Ti2TaNbCu4 (P4/mmm)

Ti2TaNbCu4 was built from Ti2TaNbRu4 (P4/mmm; itself made from TiTaRu2 by substitution) by replacing Ru by Cu.

How was it computed?
r2SCAN: meta-GGA DFT (VASP), gave the structure
WC: plane-wave DFT with the Wu-Cohen GGA (GPAW), at the r2SCAN geometry
PBEsol: all-electron DFT (FLEUR), at the r2SCAN geometry

Computing times, on virtual CPUs of a shared server
Method | k-points | One run
r2SCAN (VASP) | 8×8×6 | not given
r2SCAN (GPAW) | 8×8×6 | 2.3 min on 8 CPUs
rSCAN (GPAW) | 8×8×6 | 4.4 min on 8 CPUs
One run is the wall time to compute the 8-atom cell from scratch, at fixed geometry with those k-points, plus any analysis of its bands, orbitals and charges, which differs between methods.

A machine-learned potential finds that this structure, once disturbed, distorts and gains at least 50 meV per atom. The density of states is a broadened average over interpolated bands, and can be 20% or more from the value at the Fermi level itself. The orbitals' densities at the program's own Fermi level add up to more than the r2SCAN density of states. Two such values in three are over 10% too low, and some by half.

Where are the atoms?
The crystal is tetragonal (P4/mmm). Its primitive cell in extended XYZ format, in Å:
8
Lattice="4.3502 0 0 0 4.3502 0 0 0 6.173" pbc="T T T"
Ti 0 0 3.087
Ti 2.175 2.175 0
Nb 2.175 2.175 3.087
Cu 2.175 0 4.662
Cu 2.175 0 1.511
Cu 0 2.175 1.511
Cu 0 2.175 4.662
Ta 0 0 0

What does the calculation predict?
Property | Method and value
Formation energy (eV/atom) | r2SCAN gives 0.083
Volume per atom (Å³) | r2SCAN gives 14.60
Density of states within 0.4 eV of E_F (states/eV per atom) | r2SCAN gives 0.94, WC gives 1.02, PBEsol gives 1.03

It has no band gap in r2SCAN, and the states at the Fermi level are mainly Ti d and Cu d. The machine-learned potential MACE-MPA-0 has no result, as it relaxes the crystal to another structure.

What is known of its stability?
In r2SCAN it is unstable against its elements.